Relaxed structures: Tl2Ag2SeS

The S and Se atoms of Tl2Ag2SeS were arranged in different patterns on the sites that they share. All patterns used one cell of 24 atoms with 8 of these sites, and the atoms and the lattice relaxed.

Tl2Ag2SeS (P4mm), relaxed in r2SCAN (VASP):
{"group": "P4mm", "cell": {"a": 4.26, "c": 8.226}, "sites": [["Ag", "2c", 0, 0.5, 0.0088], ["S", "1a", 0, 0, 0.2057], ["Se", "1b", 0.5, 0.5, 0.79], ["Tl", "1a", 0, 0, 0.6491], ["Tl", "1b", 0.5, 0.5, 0.3376]]}

Tl2Ag2SeS (P4mm), relaxed in PBEsol (VASP):
{"group": "P4mm", "cell": {"a": 4.209, "c": 7.942}, "sites": [["Ag", "2c", 0, 0.5, 0.0093], ["S", "1a", 0, 0, 0.2088], ["Se", "1b", 0.5, 0.5, 0.7864], ["Tl", "1a", 0, 0, 0.6477], ["Tl", "1b", 0.5, 0.5, 0.3385]]}

Tl2Ag2SeS (Pmma), relaxed in r2SCAN (VASP):
{"group": "Pmma", "cell": {"a": 6.043, "b": 6.044, "c": 8.187}, "sites": [["Ag", "4h", 0, 0.2433, 0.5], ["S", "2e", 0.25, 0, 0.7038], ["Se", "2f", 0.25, 0.5, 0.2884], ["Tl", "2e", 0.25, 0, 0.1537], ["Tl", "2f", 0.25, 0.5, 0.8398]]}

Tl2Ag2SeS (Pmma), relaxed in PBEsol (VASP):
{"group": "Pmma", "cell": {"a": 5.982, "b": 5.978, "c": 7.884}, "sites": [["Ag", "4h", 0, 0.2563, 0.5], ["S", "2f", 0.25, 0.5, 0.2936], ["Se", "2e", 0.25, 0, 0.7159], ["Tl", "2e", 0.25, 0, 0.1614], ["Tl", "2f", 0.25, 0.5, 0.848]]}

Tl2Ag2SeS (Ima2), relaxed in PBEsol (VASP):
{"group": "Ima2", "cell": {"a": 8.437, "b": 8.427, "c": 15.849}, "sites": [["Ag", "4b", 0.25, 0.0029, 0.005], ["Ag", "4b", 0.25, 0.0033, 0.5045], ["Ag", "8c", 0.003, 0.2484, 0.0046], ["S", "4a", 0, 0, 0.6032], ["S", "4b", 0.25, 0.2476, 0.9015], ["Se", "4a", 0, 0, 0.117], ["Se", "4b", 0.25, 0.7481, 0.3967], ["Tl", "4a", 0, 0, 0.3344], ["Tl", "4a", 0, 0, 0.8314], ["Tl", "4b", 0.25, 0.2368, 0.6783], ["Tl", "4b", 0.25, 0.737, 0.1739]]}

Tl2Ag2SeS (I-4m2), relaxed in PBEsol (VASP):
{"group": "I-4m2", "cell": {"a": 8.41, "c": 15.923}, "sites": [["Ag", "2c", 0, 0.5, 0.25], ["Ag", "2d", 0, 0.5, 0.75], ["Ag", "4e", 0, 0, 0.2504], ["Ag", "8h", 0.2486, 0.2514, 0.25], ["S", "8i", 0, 0.2479, 0.8487], ["Se", "8i", 0, 0.2519, 0.3622], ["Tl", "8i", 0, 0.2367, 0.0773], ["Tl", "8i", 0, 0.263, 0.5797]]}
